Crystal record: AgFeSnSe4 (Imma)

AgFeSnSe4 was derived from AgMnSnSe4 (Imma) by replacing Mn by Fe.

Structure relaxed by PBEsol in our DFT code. Also run on that structure: MVS (VASP). Relaxed separately: the machine-learned potential PET-OMat-S and r2SCAN (our DFT code).

Computing times, on virtual CPUs of a shared AMD EPYC server
Method | k-points | One run
PBEsol (our DFT code) | 6×6×6 | 2 min on 2 CPUs
MVS (VASP) | 6×6×6 | not given
r2SCAN (our DFT code) | 6×6×6 | 1.9 min on 2 CPUs
HSE06 (our DFT code) | 6×6×6 | 2.7 min on 16 CPUs
PET-OMat-S | n/a | under 1 s on 1 CPU
PBEsol+DMFT (w2dynamics) | 6×6×6 | not given
One run is the wall time to compute the 14-atom cell from scratch, at fixed geometry with those k-points, plus any analysis of its bands, orbitals and charges, which differs between methods. DMFT's k-points and times are for primitive cells, which can have fewer atoms, and one run covers its bands and all the iterations of its loop.

MVS is the meta-GGA “made very simple”, a forerunner of SCAN. The density of states is a broadened average over interpolated bands, and can be 20% or more from the value at the Fermi level itself. Bulk AgFeSnSe4 was computed with parallel spins. At its relaxed geometry under PBEsol, the lower of two antiparallel starts ends within 15 meV per magnetic atom, so the true order is left open. A review of the runs doubts the density of states from r2SCAN (our DFT code), as the average over energy may be far from the value at the Fermi level itself, and can even change the other way.

Property | PBEsol | PET-OMat-S | MVS | r2SCAN
Formation energy (eV/atom) | −0.261 | −0.256 | n/a | −0.286
Spin moment per atom (μB) | 0.14 | n/a | 0.45 | 0.14
Volume per atom (Å³) | 21.98 | 23.00 | n/a | 22.90
Bulk modulus (GPa) | 71 | 58 | n/a | n/a
Density of states within 0.4 eV of E_F (states/eV per atom) | 0.63 | n/a | 0.57 | 0.26
Shear modulus (GPa) | 23 | 23 | n/a | n/a

It has no band gap in PBEsol, and the states at the Fermi level are mainly Fe d and Se p. Dynamical mean-field theory (PBEsol+DMFT in w2dynamics; U = 6.6 eV and J = 0.82 eV on Fe d; a static U of 3 eV on Se p) describes the paramagnet at 600 K. Such results depend on U and J, and some true Mott insulators stay metals. The paramagnet is a metal whose quasiparticles are damped, so its mass enhancement is rough. It has a mass enhancement of 1.9 and unscreened d moments of up to 1.0 μB.

At 0 K, PBEsol finds no imaginary vibration at the zone centre, though r2SCAN finds a vibration that is very soft or unstable.

The crystal is orthorhombic (Imma). Its primitive cell in extended XYZ format, in Å:
14
Lattice="-3.6743 3.861 5.423 3.6743 -3.861 5.423 3.6743 3.861 -5.423" pbc="T T T"
Fe 1.837 -1.931 2.712
Fe 1.837 1.931 -2.712
Se 0 4.2 2.679
Se 3.674 -0.339 2.745
Se 3.674 3.522 -2.745
Se 0 0.339 8.168
Se -1.799 1.931 5.765
Se 5.473 1.931 -0.342
Se 1.799 1.931 5.765
Se 1.876 1.931 -0.342
Ag 3.674 1.931 1.539
Ag 0 1.931 3.884
Sn 0 3.861 0
Sn 0 0 0